Relaxed structures: Ti2FePd9

Shear strain was applied to Ti2FePd9 between [001] and [100]. The strain is the decrease of the right angle between them, in hundredths of a radian. Only the atoms relaxed in the strained cells.

Ti2FePd9 (P4/mmm), +1.5% shear strain between [001] and [100], spin-polarized, relaxed in PBEsol:
{"group": "P2/m", "cell": {"a": 3.857, "b": 3.857, "c": 11.561, "beta": 90.86}, "sites": [["Fe", "1a", 0, 0, 0], ["Pd", "1e", 0.5, 0.5, 0], ["Pd", "1f", 0, 0.5, 0.5], ["Pd", "1g", 0.5, 0, 0.5], ["Pd", "2m", 0.4991, 0, 0.1666], ["Pd", "2n", 0.0008, 0.5, 0.8334], ["Pd", "2n", 0.4995, 0.5, 0.3336], ["Ti", "2m", 0.0003, 0, 0.3292]]}

Ti2FePd9 (P4/mmm), +1.5% shear strain between [001] and [100], spin-polarized, relaxed in HSE06:
{"group": "P2/m", "cell": {"a": 3.882, "b": 3.882, "c": 11.653, "beta": 90.86}, "sites": [["Fe", "1a", 0, 0, 0], ["Pd", "1e", 0.5, 0.5, 0], ["Pd", "1f", 0, 0.5, 0.5], ["Pd", "1g", 0.5, 0, 0.5], ["Pd", "2m", 0.4987, 0, 0.1686], ["Pd", "2n", 0.0013, 0.5, 0.8314], ["Pd", "2n", 0.4993, 0.5, 0.3345], ["Ti", "2m", 0.0005, 0, 0.3291]]}

Ti2FePd9 (P4/mmm), +3% shear strain between [001] and [100], spin-polarized, relaxed in PBEsol:
{"group": "P2/m", "cell": {"a": 3.858, "b": 3.857, "c": 11.562, "beta": 91.72}, "sites": [["Fe", "1a", 0, 0, 0], ["Pd", "1e", 0.5, 0.5, 0], ["Pd", "1f", 0, 0.5, 0.5], ["Pd", "1g", 0.5, 0, 0.5], ["Pd", "2m", 0.4982, 0, 0.1666], ["Pd", "2n", 0.0017, 0.5, 0.8334], ["Pd", "2n", 0.499, 0.5, 0.3336], ["Ti", "2m", 0.0005, 0, 0.3292]]}

Ti2FePd9 (P4/mmm), +4.5% shear strain between [001] and [100], spin-polarized, relaxed in PBEsol:
{"group": "P2/m", "cell": {"a": 3.858, "b": 3.857, "c": 11.563, "beta": 92.58}, "sites": [["Fe", "1a", 0, 0, 0], ["Pd", "1e", 0.5, 0.5, 0], ["Pd", "1f", 0, 0.5, 0.5], ["Pd", "1g", 0.5, 0, 0.5], ["Pd", "2m", 0.4973, 0, 0.1667], ["Pd", "2n", 0.0026, 0.5, 0.8333], ["Pd", "2n", 0.4986, 0.5, 0.3336], ["Ti", "2m", 0.0008, 0, 0.3292]]}

Ti2FePd9 (P4/mmm), +4.5% shear strain between [001] and [100], spin-polarized, relaxed in HSE06:
{"group": "P2/m", "cell": {"a": 3.883, "b": 3.882, "c": 11.656, "beta": 92.58}, "sites": [["Fe", "1a", 0, 0, 0], ["Pd", "1e", 0.5, 0.5, 0], ["Pd", "1f", 0, 0.5, 0.5], ["Pd", "1g", 0.5, 0, 0.5], ["Pd", "2m", 0.4898, 0, 0.1716], ["Pd", "2n", 0.0095, 0.5, 0.8281], ["Pd", "2n", 0.4956, 0.5, 0.3362], ["Ti", "2m", 0.0011, 0, 0.3285]]}
